Relaxed structures: Mg2SiO4

In Mg2SiO4, every Si atom was replaced by Ti or Ge. Each began in the structure of Mg2SiO4, and the atoms and the lattice relaxed within its symmetry.

Mg2SiO4 (Imma), relaxed in HSE06 (VASP):
{"group": "Imma", "cell": {"a": 5.697, "b": 11.43, "c": 8.251}, "sites": [["Mg", "4b", 0, 0, 0.5], ["Mg", "4e", 0, 0.25, 0.5289], ["Mg", "8g", 0.25, 0.1276, 0.25], ["O", "4e", 0, 0.25, 0.2829], ["O", "4e", 0, 0.25, 0.7833], ["O", "8h", 0, 0.0098, 0.7555], ["O", "16j", 0.239, 0.1227, 0.9926], ["Si", "8h", 0, 0.1198, 0.8832]]}

Mg2TiO4 (Imma), relaxed in HSE06 (VASP):
{"group": "Imma", "cell": {"a": 5.872, "b": 12.037, "c": 8.449}, "sites": [["Mg", "4a", 0, 0, 0], ["Mg", "4e", 0, 0.25, 0.9834], ["Mg", "8g", 0.25, 0.1322, 0.25], ["O", "4e", 0, 0.25, 0.2237], ["O", "4e", 0, 0.25, 0.737], ["O", "8h", 0, 0.005, 0.2487], ["O", "16j", 0.247, 0.1222, 0.9972], ["Ti", "8h", 0, 0.1164, 0.6236]]}

Mg2TiO4 (Imma), relaxed in PBEsol (Quantum ESPRESSO):
{"group": "Imma", "cell": {"a": 5.872, "b": 12.042, "c": 8.449}, "sites": [["Mg", "4a", 0, 0, 0], ["Mg", "4e", 0, 0.25, 0.9827], ["Mg", "8g", 0.25, 0.1321, 0.25], ["O", "4e", 0, 0.25, 0.2236], ["O", "4e", 0, 0.25, 0.7373], ["O", "8h", 0, 0.0052, 0.2484], ["O", "16j", 0.2468, 0.1223, 0.9975], ["Ti", "8h", 0, 0.1164, 0.6238]]}

Mg2TiO4 (Imma), relaxed in r2SCAN (VASP):
{"group": "Imma", "cell": {"a": 5.873, "b": 12.044, "c": 8.44}, "sites": [["Mg", "4a", 0, 0, 0], ["Mg", "4e", 0, 0.25, 0.9841], ["Mg", "8g", 0.25, 0.1324, 0.25], ["O", "4e", 0, 0.25, 0.2246], ["O", "4e", 0, 0.25, 0.7389], ["O", "8h", 0, 0.0061, 0.2479], ["O", "16j", 0.2456, 0.1224, 0.9979], ["Ti", "8h", 0, 0.1162, 0.6239]]}

Mg2GeO4 (Imma), relaxed in HSE06 (VASP):
{"group": "Imma", "cell": {"a": 5.814, "b": 11.753, "c": 8.38}, "sites": [["Ge", "8h", 0, 0.1171, 0.6186], ["Mg", "4a", 0, 0, 0], ["Mg", "4e", 0, 0.25, 0.978], ["Mg", "8g", 0.25, 0.1305, 0.25], ["O", "4e", 0, 0.25, 0.2212], ["O", "4e", 0, 0.25, 0.7291], ["O", "8h", 0, 0.0004, 0.7496], ["O", "16j", 0.2495, 0.123, 0.9971]]}

Mg2TiO4 (Imma), held on the lattice of Mg2SiO4, relaxed in HSE06 (VASP):
{"group": "Imma", "cell": {"a": 5.696, "b": 11.429, "c": 8.25}, "sites": [["Mg", "4b", 0, 0, 0.5], ["Mg", "4e", 0, 0.25, 0.5123], ["Mg", "8g", 0.25, 0.1317, 0.25], ["O", "4e", 0, 0.25, 0.2706], ["O", "4e", 0, 0.25, 0.7545], ["O", "8h", 0, 0.0061, 0.2556], ["O", "16j", 0.2458, 0.123, 0.4993], ["Ti", "8h", 0, 0.1163, 0.8769]]}

Mg2TiO4 (Imma), held on the lattice of Mg2SiO4, relaxed in PBEsol (Quantum ESPRESSO):
{"group": "Imma", "cell": {"a": 5.707, "b": 11.447, "c": 8.259}, "sites": [["Mg", "4a", 0, 0, 0], ["Mg", "4e", 0, 0.25, 0.987], ["Mg", "8g", 0.25, 0.1315, 0.25], ["O", "4e", 0, 0.25, 0.2292], ["O", "4e", 0, 0.25, 0.7455], ["O", "8h", 0, 0.0061, 0.2442], ["O", "16j", 0.2458, 0.1231, 0.0009], ["Ti", "8h", 0, 0.1164, 0.6231]]}

Mg2TiO4 (Imma), held on the lattice of Mg2SiO4, relaxed in r2SCAN (VASP):
{"group": "Imma", "cell": {"a": 5.694, "b": 11.428, "c": 8.232}, "sites": [["Mg", "4a", 0, 0, 0], ["Mg", "4e", 0, 0.25, 0.9885], ["Mg", "8g", 0.25, 0.1318, 0.25], ["O", "4e", 0, 0.25, 0.2305], ["O", "4e", 0, 0.25, 0.7473], ["O", "8h", 0, 0.007, 0.2438], ["O", "16j", 0.2444, 0.1232, 0.0015], ["Ti", "8h", 0, 0.1163, 0.6232]]}
